Relaxed structures: Mn2O3

The crystal structure of Mn2O3 was changed from Ia-3 to R-3c or Cmcm. The composition was held, and the atoms and the lattice relaxed within each structure's symmetry.

Mn2O3 (R-3c), spin-polarized, not the ground state, unstable to distortion according to a learned potential, relaxed in PBEsol (Quantum ESPRESSO):
{"group": "R-3c", "cell": {"a": 4.899, "c": 13.527}, "sites": [["Mn", "12c", 0, 0, 0.1542], ["O", "18e", 0, 0.3108, 0.25]]}

Mn2O3 (Cmcm), spin-polarized, unstable to distortion according to a learned potential, relaxed in PBEsol (Quantum ESPRESSO):
{"group": "Cmcm", "cell": {"a": 2.943, "b": 9.893, "c": 14.631}, "sites": [["Mn", "8f", 0, 0.0939, 0.6401], ["Mn", "8f", 0, 0.3641, 0.5488], ["O", "4a", 0, 0, 0], ["O", "4c", 0, 0.1709, 0.75], ["O", "8f", 0, 0.2835, 0.0781], ["O", "8f", 0, 0.4734, 0.6529]]}
